Relaxed structures: Sb4Te4Se3S

A uniaxial stress strained Sb4Te4Se3S along [010]. Positive strain is tensile. Indices refer to the conventional cell of the ordered crystal (P1). The atoms and the rest of the lattice relaxed, so that the only stress is the imposed one.

Sb4Te4Se3S (P1), -1% uniaxial strain along [010], relaxed in PBEsol (our DFT code):
12
Lattice="3.1829 -3.0769 -5.7806 7.513 0.0135 -0.0052 2.0809 -4.8654 5.7443" pbc="T T T"
S 5.778 -3.829 -4.623
Te 6.191 -6.067 -1.362
Te 7.318 -2.072 -1.36
Sb 8.873 -4.665 -1.314
Se 3.892 -3.254 -1.299
Sb 2.53 -0.721 -1.293
Sb 10.25 -7.236 1.264
Se 8.872 -4.676 1.278
Sb 3.856 -3.217 1.289
Te 5.418 -5.845 1.352
Te 6.585 -1.862 1.368
Se 7.097 -4.13 4.452

Sb4Te4Se3S (P1), -2% uniaxial strain along [010], relaxed in PBEsol (our DFT code):
12
Lattice="3.1197 -3.0766 -5.7858 7.4371 0.053 0.0138 2.0485 -4.8422 5.7424" pbc="T T T"
S 5.668 -3.808 -4.625
Sb 8.058 -2.348 -4.469
Te 6.082 -6.019 -1.372
Te 7.219 -2.023 -1.36
Sb 8.76 -4.619 -1.306
Se 3.849 -3.235 -1.299
Sb 2.495 -0.701 -1.293
Se 8.744 -4.633 1.296
Sb 3.803 -3.2 1.295
Te 5.346 -5.834 1.361
Te 6.529 -1.846 1.394
Se 7.028 -4.088 4.458

Sb4Te4Se3S (P1), -3% uniaxial strain along [010], relaxed in PBEsol (our DFT code) (doubtful):
12
Lattice="3.0587 -3.0606 -5.7855 7.3612 0.051 0.0511 2.0576 -4.8496 5.7862" pbc="T T T"
S 5.569 -3.793 -4.599
Sb 7.941 -2.331 -4.435
Te 5.998 -6.014 -1.35
Sb 8.673 -4.618 -1.261
Se 3.829 -3.232 -1.283
Te 7.12 -2.031 -1.338
Sb 2.467 -0.704 -1.28
Sb 3.77 -3.197 1.326
Te 5.313 -5.826 1.419
Se 8.638 -4.63 1.352
Te 6.485 -1.836 1.449
Se 7.004 -4.094 4.525

Sb4Te4Se3S (P1), -3% uniaxial strain along [010], relaxed in r2SCAN (VASP):
12
Lattice="3.3035 -3.1836 -5.9744 7.6625 -0.0076 -0.0661 2.0874 -4.9932 5.879" pbc="T T T"
S 6.008 -4.004 -4.861
Te 6.366 -6.29 -1.377
Sb 9.022 -4.823 -1.386
Te 7.502 -2.182 -1.384
Se 3.913 -3.324 -1.319
Sb 2.581 -0.765 -1.309
Sb 10.509 -7.455 1.152
Se 9.13 -4.853 1.17
Sb 3.947 -3.291 1.243
Te 5.508 -5.988 1.262
Te 6.696 -1.901 1.267
Se 7.138 -4.23 4.571

Sb4Te4Se3S (P1), -3% uniaxial strain along [010], other dimensions held, relaxed in PBEsol (our DFT code):
12
Lattice="3.121 -3.0655 -5.7698 7.3612 -0.0009 -0.0007 2.0514 -4.8626 5.7478" pbc="T T T"
S 5.638 -3.822 -4.6
Te 6.029 -6.08 -1.38
Te 7.124 -2.11 -1.383
Sb 8.695 -4.684 -1.309
Se 3.845 -3.248 -1.302
Sb 2.461 -0.736 -1.295
Sb 10.062 -7.221 1.289
Se 8.68 -4.676 1.302
Sb 3.803 -3.203 1.304
Te 5.367 -5.816 1.389
Te 6.511 -1.836 1.402
Se 6.986 -4.141 4.447
